Crystal record: SrCaAl2 (Amm2)

The starting structure is a calculated one from the Alexandria database (agm003168474).

Method
Structure relaxed by PBEsol in our DFT code. Relaxed separately: the hybrid HSE06 (our DFT code).

Computing times, on virtual CPUs of a shared AMD EPYC server
Method | k-points | One run
PBEsol (our DFT code) | 9×10×10 | 43 s on 1 CPU
r2SCAN (VASP) | 9×10×10 | not given
mBEEF (VASP) | 9×10×10 | not given
HSE06 (our DFT code) | 7×8×8 | 53 s on 4 CPUs
One run is the wall time to compute the 4-atom cell from scratch, at fixed geometry with those k-points, plus any analysis of its bands, orbitals and charges, which differs between methods.

The plasma energy is the unscreened one, from the bands' slopes on the Fermi surface, which was sampled on a fine grid of its own, and not on the k-mesh. It is not the plasmon's energy, which is shifted by transitions between bands. Among metals that have been measured, Drude fits to optical data mostly come within 10% of such values for simple and noble metals. They are up to about 40% lower for transition metals and their compounds, and lower still for strongly correlated ones. The mean over directions is a root mean square. The product ρλ of resistivity and mean free path follows from the Fermi surface alone, which was sampled on a fine grid of its own, and not on the k-mesh. It assumes one mean free path λ for all electrons, and gives neither ρ nor λ by itself. The smaller it is, the less resistivity a thin film's or wire's surfaces add. As a guide to real films it is rough: among metals that have been measured, fits to resistivity against thickness match it for some, and are larger for most, at times tenfold. The mean over directions is a harmonic one. HSE06 tends to make a metal's bands too wide and its moments too large, so a GGA is often nearer to measurement.

Structure
The crystal is orthorhombic (Amm2). Its primitive cell in extended XYZ format, in Å:
4
Lattice="4.5818 0 0 0 1.9978 6.2473 0 -1.9978 6.2473" pbc="T T T"
Al 0 0 3.54
Al 2.291 0 5.033
Ca 2.291 0 8.748
Sr 0 0 0.044

Stability
At 0 K, PBEsol finds an imaginary vibration in a supercell of 192 atoms, which may only come from too few k-points, though HSE06 finds no imaginary vibration at the zone centre.

Properties
Formation energy (eV/atom): PBEsol gives −0.187, HSE06 gives −0.201
Volume per atom (Å³): PBEsol gives 28.59, HSE06 gives 30.33
Drude plasma energy (mean over directions), in eV: PBEsol gives 3.94
Resistivity times mean free path, ρλ (mean over directions), in 10⁻¹⁶ Ω m²: PBEsol gives 19.1

It has no band gap in PBEsol. It has none in HSE06 either. SOGGA11 in the program VASP has no result, as it relaxes the parent to another structure. r2SCAN in our DFT code has no result, as it relaxes the parent to another structure.